Relaxed structures: VNBr

In VNBr at 6 GPa, every V atom was replaced by Ti, Mn, Mo or Ta. Each began in the structure of VNBr, and the atoms and the lattice relaxed at 6 GPa within its symmetry.

TiNBr (Cmmm), at 6 GPa, relaxed in PBE:
{"group": "Cmmm", "cell": {"a": 6.409, "b": 9.346, "c": 3.131}, "sites": [["Br", "4j", 0, 0.2161, 0.5], ["N", "4g", 0.1995, 0.5, 0], ["Ti", "2a", 0, 0, 0], ["Ti", "2c", 0, 0.5, 0.5]]}

MnNBr (Cmmm), at 6 GPa, spin-polarized, relaxed in PBE:
{"group": "Cmmm", "cell": {"a": 6.204, "b": 9.442, "c": 3.023}, "sites": [["Br", "4j", 0, 0.2048, 0.5], ["Mn", "2a", 0, 0, 0], ["Mn", "2c", 0, 0.5, 0.5], ["N", "4g", 0.1981, 0.5, 0]]}

MoNBr (Cmmm), at 6 GPa, relaxed in PBE:
{"group": "Cmmm", "cell": {"a": 6.569, "b": 9.351, "c": 3.086}, "sites": [["Br", "4j", 0, 0.2196, 0.5], ["Mo", "2a", 0, 0, 0], ["Mo", "2c", 0, 0.5, 0.5], ["N", "4g", 0.2019, 0.5, 0]]}

TaNBr (Cmmm), at 6 GPa, relaxed in PBE:
{"group": "Cmmm", "cell": {"a": 6.691, "b": 9.531, "c": 3.149}, "sites": [["Br", "4j", 0, 0.2202, 0.5], ["N", "4g", 0.2007, 0.5, 0], ["Ta", "2a", 0, 0, 0], ["Ta", "2c", 0, 0.5, 0.5]]}
